Relaxed structures from a DFT study of Pt on Y's site in Y2O3 (Ia-3)

They can include metastable forms and reference structures, such as a clean host or a free molecule. Learned potentials proposed many of the starting structures, and made any amorphous part.

A periodic cell (O48PtY31, charge -1), relaxed in HSE06:
80
Lattice="0 0 -10.6087 0 10.6087 0 10.6087 0 0" pbc="T T T"
Y 5.289 5.327 -10.602
Y 10.59 5.293 -10.606
Y 7.954 7.616 -10.606
Y 5.257 0.029 -10.542
O 4.007 1.571 -9.808
O 6.798 3.952 -9.582
O 1.461 6.695 -9.569
O 9.122 9.232 -9.574
O 9.555 1.501 -9.248
O 1.035 3.806 -9.236
O 6.336 6.841 -9.216
O 1.31 9.699 -9.233
O 6.708 1.026 -9.099
O 3.909 4.321 -9.122
O 9.235 6.371 -9.115
O 4.02 9.01 -9.054
Y 5.27 2.631 -8.319
Y 0.026 7.985 -8.294
Y 2.287 5.295 -7.966
Y 7.62 5.307 -7.956
Y 8.321 10.597 -7.962
Pt 2.638 9.866 -7.745
Y 0.058 2.569 -7.631
Y 5.293 7.959 -7.551
O 1.476 0.743 -6.795
O 9.275 4.211 -6.844
O 3.903 6.349 -6.782
O 6.711 9.56 -6.802
O 6.417 3.87 -6.705
O 1.011 6.732 -6.692
O 9.549 9.079 -6.68
O 4.488 1.74 -6.506
O 9.176 1.356 -6.357
O 1.51 3.826 -6.379
O 6.781 6.685 -6.334
O 3.902 9.274 -6.187
Y 2.724 2.227 -5.35
Y 5.352 0.082 -5.348
Y 7.966 2.989 -5.335
Y 0.009 5.256 -5.324
Y 5.29 5.269 -5.317
Y 2.627 7.621 -5.331
Y 7.947 8.294 -5.29
Y 0.034 10.538 -5.304
O 3.797 3.908 -4.255
O 9.12 6.651 -4.278
O 6.853 1.397 -4.225
O 1.489 9.192 -4.218
O 1.043 1.461 -3.951
O 9.552 3.804 -3.944
O 4.256 6.795 -3.935
O 6.356 9.127 -3.916
O 3.944 1.026 -3.774
O 6.68 4.255 -3.825
O 1.377 6.329 -3.846
O 9.225 9.525 -3.796
Y 5.307 2.649 -2.989
Y 10.603 7.926 -3.006
Y 2.308 0 -2.652
Y 3.003 5.309 -2.672
Y 8.289 5.297 -2.662
Y 7.595 10.597 -2.638
Y 0.003 2.656 -2.336
Y 5.29 7.973 -2.307
O 9.207 1.076 -1.52
O 1.361 4.286 -1.518
O 6.676 6.359 -1.498
O 6.337 1.465 -1.365
O 4.275 3.865 -1.407
O 9.553 6.782 -1.384
O 1.01 9.116 -1.398
O 3.906 9.556 -1.433
O 1.473 1.402 -1.087
O 9.107 3.924 -1.058
O 3.795 6.705 -1.05
O 6.777 9.219 -1.024
Y 10.578 0.037 -0.055
Y 7.931 2.311 -0.002
Y 2.672 3.012 -0.023
Y 2.596 8.303 -0.019

A periodic cell (O48PtY31, charge -2, net moment 1 μB), relaxed in HSE06:
80
Lattice="0 0 -10.6087 0 10.6087 0 10.6087 0 0" pbc="T T T"
Y 5.274 0.003 -10.555
Y 5.291 5.327 -10.597
Y 7.952 7.61 -10.6
Y 2.656 8.322 -10.589
O 4.015 1.564 -9.826
O 6.794 3.935 -9.584
O 1.479 6.689 -9.577
O 9.107 9.226 -9.573
O 4.329 8.966 -9.295
O 9.558 1.496 -9.242
O 1.035 3.816 -9.238
O 6.375 6.786 -9.21
O 1.3 9.621 -9.204
O 6.715 1.035 -9.108
O 3.908 4.313 -9.123
O 9.242 6.347 -9.123
Y 5.259 2.617 -8.325
Y 0.033 7.979 -8.279
Y 2.284 5.298 -7.961
Y 7.615 5.303 -7.955
Y 8.309 10.599 -7.964
Y 0.04 2.6 -7.615
Y 5.284 7.977 -7.59
Pt 2.576 9.663 -7.632
O 1.35 1.026 -6.75
O 9.248 4.232 -6.804
O 3.901 6.335 -6.794
O 6.702 9.568 -6.805
O 6.401 3.864 -6.703
O 0.979 6.707 -6.688
O 9.541 9.095 -6.682
O 4.466 1.721 -6.519
O 9.113 1.36 -6.357
O 1.502 3.895 -6.355
O 6.783 6.69 -6.339
O 3.93 9.191 -6.134
Y 5.324 0.074 -5.351
Y 2.693 2.252 -5.37
Y 7.951 2.99 -5.326
Y -0.001 5.266 -5.309
Y 5.282 5.284 -5.326
Y 2.603 7.611 -5.341
Y 7.944 8.303 -5.3
Y 0.051 10.569 -5.34
O 3.798 3.925 -4.253
O 9.106 6.665 -4.26
O 6.827 1.396 -4.234
O 1.478 9.202 -4.22
O 1.042 1.466 -3.921
O 9.543 3.801 -3.927
O 4.257 6.788 -3.931
O 6.363 9.132 -3.922
O 3.929 1.039 -3.785
O 6.673 4.263 -3.822
O 1.362 6.339 -3.825
O 9.228 9.54 -3.807
Y 5.296 2.648 -2.995
Y 10.602 7.949 -2.997
Y 2.999 5.315 -2.67
Y 8.286 5.298 -2.655
Y 2.305 10.607 -2.655
Y 7.607 10.607 -2.65
Y 0.001 2.646 -2.325
Y 5.292 7.976 -2.318
O 9.225 1.058 -1.503
O 1.363 4.275 -1.519
O 6.675 6.352 -1.496
O 3.915 9.562 -1.489
O 6.367 1.488 -1.389
O 4.273 3.865 -1.407
O 9.55 6.787 -1.383
O 1.026 9.118 -1.387
O 1.472 1.395 -1.066
O 9.11 3.926 -1.051
O 3.801 6.699 -1.057
O 6.809 9.216 -1.058
Y 10.598 0.016 -0.018
Y 7.937 2.306 -0.001
Y 2.675 3.005 -0.015
Y 10.604 5.303 0

A periodic cell (O48PtY31, charge -3), relaxed in HSE06:
80
Lattice="0 0 -10.6087 0 10.6087 0 10.6087 0 0" pbc="T T T"
Y 7.925 2.29 -10.604
Y 2.576 3.008 -10.569
Y 5.278 5.299 -10.596
Y 7.931 7.613 -10.597
Y 5.286 10.536 -10.563
Y 0.095 0.04 -10.517
Y 2.662 8.321 -10.547
O 3.924 1.458 -9.813
O 6.768 3.902 -9.577
O 1.492 6.648 -9.585
O 9.068 9.243 -9.558
O 4.438 8.885 -9.392
O 9.517 1.507 -9.223
O 0.926 3.927 -9.243
O 6.381 6.744 -9.219
O 1.267 9.388 -9.22
O 6.672 1.024 -9.101
O 3.892 4.315 -9.14
O 9.216 6.35 -9.148
Pt 2.538 1.187 -8.337
Y 5.222 2.602 -8.286
Y 10.605 7.952 -8.311
Y 8.292 0.002 -7.955
Y 2.27 5.289 -7.964
Y 7.594 5.297 -7.969
Y 0.042 2.634 -7.653
Y 5.248 8.001 -7.585
O 1.309 1.01 -6.752
O 9.236 4.268 -6.796
O 3.896 6.298 -6.8
O 6.721 9.557 -6.797
O 6.387 3.871 -6.718
O 1.027 6.777 -6.678
O 9.556 9.108 -6.678
O 9.103 1.38 -6.351
O 4.625 1.724 -6.394
O 1.48 3.923 -6.322
O 6.789 6.682 -6.338
O 4.015 9.051 -6.078
Y 2.722 2.253 -5.406
Y 7.934 2.987 -5.333
Y 5.286 5.282 -5.331
Y 10.607 5.284 -5.307
Y 2.67 7.601 -5.303
Y 7.946 8.293 -5.307
Y 0.006 10.604 -5.32
Y 5.312 10.586 -5.314
O 3.798 3.907 -4.264
O 9.109 6.673 -4.264
O 1.469 9.211 -4.263
O 6.857 1.376 -4.196
O 1.033 1.483 -3.944
O 9.532 3.808 -3.934
O 4.264 6.743 -3.907
O 6.401 9.089 -3.891
O 3.918 1.019 -3.786
O 6.663 4.25 -3.825
O 1.36 6.337 -3.792
O 9.239 9.555 -3.818
Y 5.284 2.614 -2.997
Y -0.001 7.967 -2.993
Y 2.292 0.003 -2.659
Y 2.994 5.273 -2.657
Y 8.275 5.302 -2.666
Y 7.629 10.596 -2.629
Y 10.592 2.633 -2.327
Y 5.284 7.949 -2.308
O 9.233 1.051 -1.48
O 1.34 4.263 -1.508
O 6.666 6.337 -1.497
O 3.912 9.551 -1.523
O 6.355 1.464 -1.376
O 4.251 3.813 -1.393
O 9.524 6.811 -1.4
O 1.034 9.143 -1.41
O 1.47 1.407 -1.105
O 9.081 3.927 -1.068
O 3.794 6.658 -1.07
O 6.799 9.206 -1.059
Y 10.586 5.333 -0.023

A periodic cell (O48PtY31, charge +2, net moment 1 μB), relaxed in DD-RSH-CAM:
80
Lattice="0 0 -10.6087 0 10.6087 0 10.6087 0 0" pbc="T T T"
Y 7.969 7.628 -10.601
Y 2.677 8.337 -10.593
O 6.774 3.93 -9.555
O 9.216 9.247 -9.553
O 1.485 6.739 -9.546
O 3.541 1.264 -9.385
O 9.556 1.494 -9.228
O 1.024 3.862 -9.239
O 6.303 6.837 -9.23
O 6.663 1.069 -9.136
O 3.908 4.21 -9.131
O 9.21 6.378 -9.106
O 4.235 9.35 -9.078
O 1.609 9.658 -8.977
Y 5.309 2.662 -8.301
Y 0.012 7.944 -8.276
Pt 3.036 0 -7.959
Y 8.316 -0.001 -7.959
Y 2.3 5.304 -7.959
Y 7.601 5.305 -7.959
Y 0.013 2.664 -7.641
Y 5.309 7.947 -7.617
O 1.609 0.951 -6.941
O 4.236 1.258 -6.84
O 9.21 4.231 -6.812
O 3.908 6.399 -6.787
O 6.662 9.54 -6.781
O 6.304 3.771 -6.688
O 1.024 6.747 -6.679
O 9.557 9.116 -6.69
O 3.539 9.345 -6.534
O 9.216 1.362 -6.365
O 1.485 3.871 -6.371
O 6.773 6.679 -6.362
Y 2.677 2.272 -5.326
Y 7.97 2.981 -5.317
Y 5.296 5.309 -5.301
Y 10.592 5.274 -5.303
Y 2.583 7.57 -5.295
Y 7.965 8.285 -5.304
Y 0.023 10.546 -5.306
Y 5.343 10.599 -5.292
O 6.78 1.359 -4.292
O 3.818 3.903 -4.279
O 9.132 6.683 -4.25
O 1.498 9.202 -4.222
O 1.074 1.477 -3.992
O 3.937 1.033 -3.865
O 9.546 3.806 -3.933
O 4.238 6.803 -3.928
O 6.348 9.119 -3.922
O 6.686 4.247 -3.836
O 1.377 6.34 -3.831
O 9.245 9.564 -3.832
Y 5.303 2.66 -3.013
Y 10.606 7.948 -2.974
Y 2.318 0 -2.655
Y 7.622 0.001 -2.655
Y 3.001 5.305 -2.654
Y 8.293 5.304 -2.654
Y 10.605 2.661 -2.334
Y 5.302 7.949 -2.296
O 9.245 1.045 -1.476
O 1.377 4.268 -1.479
O 6.686 6.363 -1.473
O 6.348 1.49 -1.387
O 4.238 3.806 -1.381
O 9.544 6.803 -1.376
O 3.937 9.576 -1.443
O 1.073 9.132 -1.317
O 1.498 1.407 -1.087
O 9.132 3.926 -1.058
O 3.818 6.706 -1.03
O 6.78 9.25 -1.018
Y 5.344 0.01 -0.017
Y 0.023 0.064 -0.003
Y 7.964 2.324 -0.005
Y 2.584 3.039 -0.013
Y 5.296 5.3 -0.009
Y 10.593 5.335 -0.007

A periodic cell (O48PtY31, charge +1), relaxed in DD-RSH-CAM:
80
Lattice="0 0 -10.6087 0 10.6087 0 10.6087 0 0" pbc="T T T"
Y 0.049 0.057 -10.586
Y 7.96 7.634 -10.593
Y 2.674 8.352 -10.576
O 6.773 3.929 -9.563
O 1.489 6.726 -9.553
O 9.208 9.248 -9.554
O 3.584 1.329 -9.481
O 9.565 1.493 -9.223
O 1.023 3.858 -9.236
O 6.302 6.835 -9.221
O 6.674 1.069 -9.138
O 3.908 4.237 -9.131
O 9.213 6.38 -9.108
O 4.266 9.349 -9.074
O 1.597 9.632 -9.006
Y 5.287 2.647 -8.325
Y 0.038 7.967 -8.286
Y 8.317 0.001 -7.959
Y 2.296 5.302 -7.957
Y 7.598 5.304 -7.961
Pt 3.085 10.607 -7.957
Y 0.037 2.645 -7.633
Y 5.288 7.964 -7.591
O 1.596 0.98 -6.913
O 4.266 1.259 -6.844
O 9.212 4.23 -6.808
O 3.908 6.373 -6.79
O 6.675 9.541 -6.78
O 6.302 3.775 -6.697
O 1.021 6.752 -6.683
O 9.562 9.116 -6.695
O 9.21 1.361 -6.363
O 1.488 3.881 -6.362
O 6.774 6.678 -6.356
O 3.582 9.278 -6.436
Y 2.675 2.257 -5.342
Y 7.959 2.974 -5.326
Y 5.29 5.304 -5.307
Y 10.597 5.277 -5.301
Y 2.601 7.586 -5.307
Y 7.966 8.295 -5.304
Y 0.051 10.55 -5.332
Y 5.304 10.562 -5.307
O 6.771 1.354 -4.291
O 3.818 3.901 -4.281
O 9.125 6.683 -4.252
O 1.48 9.201 -4.208
O 1.068 1.478 -3.99
O 3.928 1.027 -3.865
O 9.537 3.805 -3.937
O 4.243 6.796 -3.921
O 6.348 9.109 -3.918
O 6.684 4.246 -3.837
O 1.364 6.34 -3.819
O 9.241 9.567 -3.838
Y 5.298 2.651 -3.022
Y 10.602 7.951 -2.976
Y 2.308 0 -2.656
Y 7.615 -0.001 -2.653
Y 2.991 5.304 -2.656
Y 8.294 5.305 -2.654
Y 10.605 2.66 -2.332
Y 5.298 7.959 -2.287
O 9.241 1.043 -1.474
O 1.365 4.271 -1.487
O 6.684 6.365 -1.473
O 6.349 1.501 -1.391
O 4.242 3.814 -1.387
O 9.538 6.804 -1.373
O 3.927 9.582 -1.442
O 1.068 9.131 -1.319
O 1.48 1.405 -1.101
O 9.125 3.926 -1.058
O 3.817 6.707 -1.028
O 6.77 9.254 -1.017
Y 5.303 0.048 -0.002
Y 7.968 2.314 -0.004
Y 2.601 3.019 -0.002
Y 5.293 5.306 -0.003
Y 10.594 5.331 -0.007

A periodic cell (O48PtY31, net moment 1 μB), relaxed in DD-RSH-CAM:
80
Lattice="0 0 -10.6087 0 10.6087 0 10.6087 0 0" pbc="T T T"
Y 0.022 0.044 -10.595
Y 5.293 0.054 -10.596
Y 7.951 7.621 -10.606
Y 2.662 8.353 -10.567
O 3.954 1.553 -9.826
O 6.771 3.927 -9.575
O 1.473 6.722 -9.555
O 9.175 9.231 -9.561
O 9.565 1.492 -9.232
O 1.023 3.843 -9.238
O 6.307 6.833 -9.231
O 6.717 1.049 -9.132
O 3.902 4.295 -9.135
O 9.204 6.357 -9.117
O 4.151 9.33 -9.061
O 1.456 9.61 -9.013
Y 5.259 2.613 -8.374
Y 0.003 7.948 -8.283
Y 2.288 5.299 -7.962
Y 7.577 5.299 -7.964
Y 8.319 10.604 -7.96
Pt 2.878 10.539 -7.894
Y 0.013 2.643 -7.635
Y 5.268 7.983 -7.574
O 1.456 0.961 -6.869
O 4.15 1.265 -6.856
O 9.207 4.239 -6.812
O 3.899 6.338 -6.789
O 6.701 9.549 -6.79
O 6.306 3.776 -6.697
O 1.018 6.753 -6.683
O 9.556 9.105 -6.684
O 9.175 1.368 -6.358
O 1.474 3.873 -6.365
O 6.766 6.678 -6.356
O 3.854 9.133 -6.207
Y 2.661 2.246 -5.348
Y 7.946 2.984 -5.326
Y 5.287 5.287 -5.317
Y 10.594 5.279 -5.304
Y 2.627 7.576 -5.295
Y 7.952 8.29 -5.301
Y 0.018 10.555 -5.318
Y 5.295 10.569 -5.331
O 6.782 1.373 -4.284
O 3.807 3.888 -4.299
O 9.122 6.676 -4.254
O 1.475 9.206 -4.22
O 1.057 1.47 -3.972
O 3.923 1.038 -3.856
O 9.543 3.804 -3.935
O 4.25 6.764 -3.91
O 6.354 9.117 -3.923
O 6.683 4.249 -3.837
O 1.361 6.334 -3.818
O 9.233 9.553 -3.828
Y 5.304 2.65 -3.018
Y 10.605 7.947 -2.986
Y 3.004 5.308 -2.662
Y 8.291 5.299 -2.657
Y 2.31 10.607 -2.65
Y 7.604 10.606 -2.658
Y 0 2.654 -2.323
Y 5.301 7.961 -2.297
O 9.241 1.039 -1.482
O 1.363 4.278 -1.511
O 6.684 6.359 -1.484
O 3.921 9.562 -1.454
O 6.377 1.493 -1.409
O 4.26 3.868 -1.428
O 9.545 6.793 -1.38
O 1.057 9.131 -1.331
O 1.474 1.397 -1.084
O 9.126 3.923 -1.06
O 3.808 6.722 -1.021
O 6.791 9.228 -1.048
Y 7.959 2.308 -0.013
Y 2.652 3.037 -0.033
Y 5.291 5.317 -0.007
Y 10.598 5.317 -0.01

A periodic cell (O48PtY31, charge -1), relaxed in DD-RSH-CAM:
80
Lattice="0 0 -10.6087 0 10.6087 0 10.6087 0 0" pbc="T T T"
Y 5.259 0.037 -10.553
Y 5.292 5.322 -10.603
O 4.034 1.594 -9.831
O 6.795 3.945 -9.578
O 1.451 6.696 -9.565
O 9.123 9.226 -9.568
O 9.555 1.492 -9.24
O 1.038 3.814 -9.231
O 6.338 6.831 -9.214
O 1.303 9.666 -9.231
O 6.714 1.026 -9.108
O 3.906 4.322 -9.126
O 9.226 6.366 -9.126
O 4.008 9.012 -9.049
Y 5.274 2.631 -8.32
Y 0.012 7.973 -8.299
Y 2.287 5.297 -7.966
Y 7.613 5.306 -7.956
Y 8.321 10.597 -7.96
Pt 2.635 9.875 -7.755
Y 0.051 2.576 -7.625
Y 5.289 7.96 -7.553
O 1.475 0.744 -6.784
O 9.269 4.216 -6.831
O 3.901 6.353 -6.772
O 6.71 9.557 -6.796
O 6.42 3.881 -6.704
O 1.017 6.731 -6.692
O 9.545 9.084 -6.685
O 4.488 1.741 -6.505
O 9.179 1.361 -6.36
O 1.502 3.826 -6.382
O 6.774 6.693 -6.338
O 3.898 9.269 -6.201
Y 2.723 2.226 -5.352
Y 5.342 0.079 -5.349
Y 7.965 2.994 -5.333
Y 0.01 5.26 -5.32
Y 5.295 5.272 -5.314
Y 2.633 7.616 -5.323
Y 7.945 8.3 -5.29
Y 0.035 10.541 -5.308
O 3.807 3.907 -4.254
O 9.126 6.657 -4.273
O 6.843 1.399 -4.227
O 1.484 9.189 -4.219
O 1.044 1.453 -3.944
O 9.551 3.809 -3.938
O 4.255 6.788 -3.927
O 6.358 9.132 -3.911
O 3.936 1.03 -3.781
O 6.686 4.253 -3.83
O 1.381 6.334 -3.849
O 9.224 9.524 -3.806
Y 5.307 2.649 -2.996
Y 10.602 7.93 -3.009
Y 2.302 0.001 -2.652
Y 3.008 5.307 -2.672
Y 8.295 5.297 -2.661
Y 7.593 10.598 -2.642
Y 0.004 2.653 -2.329
Y 5.292 7.972 -2.3
O 9.208 1.072 -1.51
O 1.366 4.281 -1.511
O 6.681 6.36 -1.491
O 6.347 1.462 -1.375
O 4.273 3.872 -1.413
O 9.552 6.776 -1.388
O 1.015 9.122 -1.4
O 3.901 9.553 -1.427
O 1.469 1.403 -1.084
O 9.116 3.919 -1.061
O 3.802 6.707 -1.051
O 6.773 9.216 -1.03
Y 10.584 0.033 -0.045
Y 7.934 2.305 -0.001
Y 2.676 3.019 -0.025
Y 10.591 5.292 0
Y 7.951 7.612 0.001
Y 2.597 8.302 -0.015

A periodic cell (O48PtY31, charge -2, net moment 1 μB), relaxed in DD-RSH-CAM:
80
Lattice="0 0 -10.6087 0 10.6087 0 10.6087 0 0" pbc="T T T"
Y 5.269 0 -10.559
Y 5.296 5.319 -10.6
Y 10.605 5.298 -10.606
Y 7.955 7.604 -10.605
Y 2.656 8.315 -10.595
O 4.044 1.588 -9.852
O 6.792 3.927 -9.58
O 1.473 6.686 -9.573
O 9.107 9.219 -9.563
O 4.329 8.95 -9.306
O 9.557 1.485 -9.236
O 1.041 3.82 -9.229
O 6.382 6.774 -9.212
O 1.288 9.582 -9.219
O 6.718 1.026 -9.116
O 3.907 4.312 -9.126
O 9.239 6.348 -9.13
Y 5.268 2.613 -8.329
Y 0.03 7.97 -8.286
Y 2.284 5.302 -7.962
Y 7.61 5.3 -7.958
Y 8.312 10.603 -7.958
Y 0.029 2.604 -7.603
Y 5.288 7.973 -7.594
Pt 2.578 9.667 -7.649
O 9.245 4.239 -6.792
O 3.901 6.339 -6.785
O 6.704 9.564 -6.8
O 1.325 1.047 -6.717
O 6.401 3.879 -6.704
O 0.986 6.706 -6.685
O 9.541 9.1 -6.683
O 4.461 1.73 -6.517
O 9.105 1.37 -6.355
O 1.497 3.9 -6.361
O 6.781 6.698 -6.345
O 3.938 9.185 -6.148
Y 5.319 0.077 -5.354
Y 2.683 2.252 -5.364
Y 7.946 3.003 -5.327
Y 0 5.267 -5.304
Y 5.29 5.29 -5.319
Y 2.614 7.612 -5.341
Y 7.941 8.312 -5.295
Y 0.037 10.584 -5.331
O 3.809 3.926 -4.254
O 9.114 6.67 -4.258
O 6.821 1.402 -4.232
O 1.472 9.205 -4.227
O 1.036 1.461 -3.903
O 9.543 3.803 -3.918
O 4.254 6.786 -3.927
O 6.36 9.137 -3.918
O 3.922 1.041 -3.793
O 6.681 4.261 -3.824
O 1.372 6.348 -3.832
O 9.221 9.54 -3.812
Y 5.295 2.649 -3.002
Y 10.599 7.954 -3.006
Y 2.296 0.004 -2.653
Y 3.01 5.312 -2.672
Y 8.297 5.299 -2.655
Y 7.596 10.603 -2.649
Y 0.005 2.646 -2.308
Y 5.297 7.971 -2.311
O 9.219 1.058 -1.499
O 1.371 4.276 -1.51
O 6.684 6.351 -1.488
O 3.907 9.555 -1.49
O 6.372 1.48 -1.397
O 4.271 3.871 -1.413
O 9.556 6.779 -1.386
O 1.029 9.125 -1.397
O 1.469 1.396 -1.058
O 9.116 3.921 -1.051
O 3.811 6.696 -1.062
O 6.8 9.209 -1.06
Y 10.598 0.013 -0.018
Y 7.936 2.295 -0.001
Y 2.68 3.014 -0.018

A periodic cell (O48PtY31, charge -3), relaxed in DD-RSH-CAM:
80
Lattice="0 0 -10.6087 0 10.6087 0 10.6087 0 0" pbc="T T T"
Y 7.922 2.285 -10.607
Y 2.576 3.012 -10.568
Y 5.274 5.298 -10.596
Y 7.927 7.604 -10.598
Y 2.655 8.318 -10.553
Y 5.285 10.533 -10.565
Y 0.085 0.029 -10.526
O 3.931 1.462 -9.798
O 6.762 3.896 -9.574
O 1.49 6.644 -9.582
O 9.059 9.235 -9.554
O 4.432 8.883 -9.393
O 1.246 9.365 -9.252
O 9.513 1.5 -9.226
O 0.927 3.933 -9.242
O 9.213 6.35 -9.156
O 6.383 6.731 -9.216
O 6.671 1.025 -9.107
O 3.892 4.307 -9.145
Pt 2.56 1.192 -8.309
Y 5.232 2.606 -8.283
Y 10.601 7.948 -8.318
Y 8.296 0.002 -7.958
Y 2.27 5.289 -7.964
Y 7.591 5.296 -7.97
Y 0.041 2.638 -7.65
Y 5.253 7.999 -7.584
O 9.233 4.269 -6.789
O 3.898 6.299 -6.794
O 6.721 9.562 -6.793
O 1.307 1.042 -6.736
O 6.391 3.881 -6.718
O 1.029 6.771 -6.686
O 9.555 9.117 -6.685
O 9.106 1.383 -6.353
O 4.622 1.73 -6.391
O 1.478 3.926 -6.326
O 6.785 6.691 -6.344
O 4.041 9.032 -6.06
Y 2.722 2.261 -5.397
Y 7.936 2.994 -5.332
Y 0.001 5.285 -5.31
Y 5.292 5.285 -5.325
Y 2.671 7.591 -5.304
Y 7.946 8.305 -5.305
Y 0.005 10.602 -5.318
Y 5.313 10.593 -5.311
O 3.806 3.907 -4.258
O 9.118 6.679 -4.267
O 1.469 9.208 -4.271
O 6.852 1.38 -4.191
O 1.033 1.475 -3.936
O 9.534 3.815 -3.931
O 4.259 6.735 -3.903
O 6.403 9.098 -3.886
O 3.911 1.026 -3.789
O 6.673 4.248 -3.829
O 1.368 6.338 -3.799
O 9.233 9.555 -3.823
Y 5.288 2.617 -3.006
Y 0 7.97 -3.007
Y 2.284 0.001 -2.663
Y 3.002 5.272 -2.652
Y 8.286 5.306 -2.667
Y 7.619 10.593 -2.627
Y 10.59 2.632 -2.319
Y 5.283 7.947 -2.303
O 9.225 1.052 -1.475
O 1.344 4.258 -1.504
O 6.67 6.338 -1.491
O 3.905 9.55 -1.515
O 6.355 1.46 -1.381
O 4.253 3.815 -1.398
O 9.524 6.809 -1.407
O 1.033 9.149 -1.429
O 1.464 1.405 -1.103
O 9.085 3.925 -1.071
O 3.799 6.661 -1.073
O 6.788 9.197 -1.061
Y 10.588 5.333 -0.026

A periodic cell (O48PtY31, charge +3, net moment 2 μB), relaxed in HSE06:
80
Lattice="0 0 -10.6087 0 10.6087 0 10.6087 0 0" pbc="T T T"
Y 7.985 7.626 -10.604
Y 2.679 8.32 -10.604
O 9.21 9.248 -9.558
O 6.789 3.935 -9.543
O 1.495 6.737 -9.549
O 3.33 1.239 -9.323
O 9.553 1.497 -9.233
O 1.019 3.871 -9.246
O 6.309 6.845 -9.237
O 6.64 1.067 -9.127
O 3.917 4.177 -9.118
O 9.219 6.38 -9.1
O 4.229 9.371 -9.067
O 1.579 9.653 -8.961
Y 5.347 2.686 -8.277
Y 0.012 7.941 -8.266
Pt 2.988 0.002 -7.961
Y 8.315 0 -7.959
Y 2.305 5.305 -7.959
Y 7.633 5.303 -7.959
Y 0.013 2.668 -7.652
Y 5.349 7.92 -7.642
O 1.58 0.965 -6.964
O 4.23 1.233 -6.849
O 9.219 4.228 -6.816
O 3.917 6.435 -6.799
O 6.639 9.541 -6.791
O 6.307 3.762 -6.68
O 1.017 6.739 -6.672
O 9.553 9.112 -6.685
O 3.306 9.372 -6.6
O 9.21 1.361 -6.359
O 1.496 3.874 -6.368
O 6.79 6.673 -6.374
Y 5.406 0.023 -5.261
Y 2.68 2.29 -5.315
Y 7.985 2.983 -5.314
Y 5.307 5.313 -5.295
Y 10.589 5.265 -5.301
Y 2.563 7.532 -5.27
Y 7.973 8.275 -5.303
Y 0.018 10.546 -5.301
O 6.806 1.358 -4.286
O 3.817 3.91 -4.283
O 9.129 6.679 -4.254
O 1.525 9.205 -4.232
O 1.082 1.484 -3.994
O 3.96 1.031 -3.869
O 9.55 3.796 -3.933
O 4.247 6.805 -3.932
O 6.355 9.122 -3.925
O 6.684 4.252 -3.832
O 1.371 6.328 -3.817
O 9.26 9.565 -3.827
Y 5.309 2.668 -3.001
Y -0.001 7.945 -2.966
Y 2.339 0.001 -2.655
Y 7.653 -0.001 -2.653
Y 3.005 5.304 -2.654
Y 8.294 5.305 -2.655
Y 0 2.664 -2.343
Y 5.309 7.94 -2.307
O 9.26 1.044 -1.483
O 1.372 4.28 -1.49
O 6.684 6.357 -1.476
O 6.355 1.487 -1.383
O 4.247 3.804 -1.376
O 9.55 6.813 -1.376
O 3.959 9.578 -1.44
O 1.081 9.125 -1.317
O 1.524 1.405 -1.077
O 9.129 3.93 -1.054
O 3.816 6.699 -1.026
O 6.804 9.251 -1.021
Y 0.018 0.062 -0.009
Y 7.973 2.334 -0.005
Y 2.566 3.074 -0.037
Y 5.307 5.296 -0.013
Y 10.59 5.343 -0.008
Y 5.402 10.588 -0.046

A periodic cell (O48PtY31, charge +3, net moment 2 μB), relaxed in DD-RSH-CAM:
80
Lattice="0 0 -10.6087 0 10.6087 0 10.6087 0 0" pbc="T T T"
Y 0.031 0.05 -10.596
Y 2.662 8.329 -10.59
O 9.203 9.24 -9.552
O 6.804 3.93 -9.531
O 1.497 6.728 -9.547
O 3.22 1.213 -9.423
O 6.341 6.821 -9.25
O 9.542 1.489 -9.231
O 1.024 3.891 -9.244
O 6.631 1.074 -9.13
O 3.929 4.141 -9.114
O 9.228 6.381 -9.117
O 4.212 9.377 -9.026
O 1.529 9.604 -8.99
Y 0.026 7.945 -8.258
Y 5.397 2.708 -8.245
Pt 2.938 0.001 -7.972
Y 2.301 5.307 -7.959
Y 7.668 5.302 -7.961
Y 8.325 10.607 -7.96
Y 0.028 2.659 -7.659
Y 5.413 7.896 -7.68
O 1.529 1.016 -6.949
O 4.221 1.211 -6.887
O 9.225 4.225 -6.798
O 3.928 6.488 -6.805
O 6.633 9.534 -6.782
O 6.336 3.78 -6.67
O 1.018 6.716 -6.672
O 9.55 9.122 -6.684
O 3.1 9.379 -6.532
O 9.197 1.365 -6.363
O 1.499 3.887 -6.368
O 6.806 6.671 -6.388
Y 5.43 0.051 -5.254
Y 2.665 2.279 -5.337
Y 8.005 2.992 -5.301
Y 5.324 5.321 -5.289
Y 10.587 5.258 -5.3
Y 7.978 8.281 -5.298
Y 0.024 10.566 -5.315
Y 2.547 7.489 -5.246
O 6.81 1.371 -4.278
O 3.836 3.909 -4.296
O 1.538 9.209 -4.252
O 9.131 6.684 -4.247
O 1.09 1.476 -3.975
O 3.962 1.034 -3.889
O 9.555 3.796 -3.919
O 4.251 6.785 -3.918
O 6.357 9.138 -3.919
O 6.688 4.256 -3.834
O 1.365 6.321 -3.81
O 9.261 9.564 -3.836
Y 5.309 2.671 -3.005
Y 0.002 7.953 -2.974
Y 2.34 0.002 -2.656
Y 3.014 5.306 -2.654
Y 8.303 5.302 -2.651
Y 7.66 0 -2.647
Y 10.607 2.659 -2.33
Y 5.307 7.941 -2.301
O 9.266 1.043 -1.474
O 1.369 4.286 -1.496
O 6.69 6.36 -1.478
O 6.353 1.47 -1.385
O 4.248 3.823 -1.391
O 9.556 6.812 -1.386
O 3.958 9.576 -1.421
O 1.087 9.139 -1.337
O 1.542 1.408 -1.052
O 9.134 3.926 -1.054
O 3.837 6.7 -1.013
O 6.803 9.24 -1.023
Y 2.553 3.121 -0.056
Y 7.976 2.326 -0.011
Y 5.325 5.285 -0.021
Y 10.589 5.348 -0.008
Y 8.003 7.619 -0.006
Y 5.414 10.567 -0.043
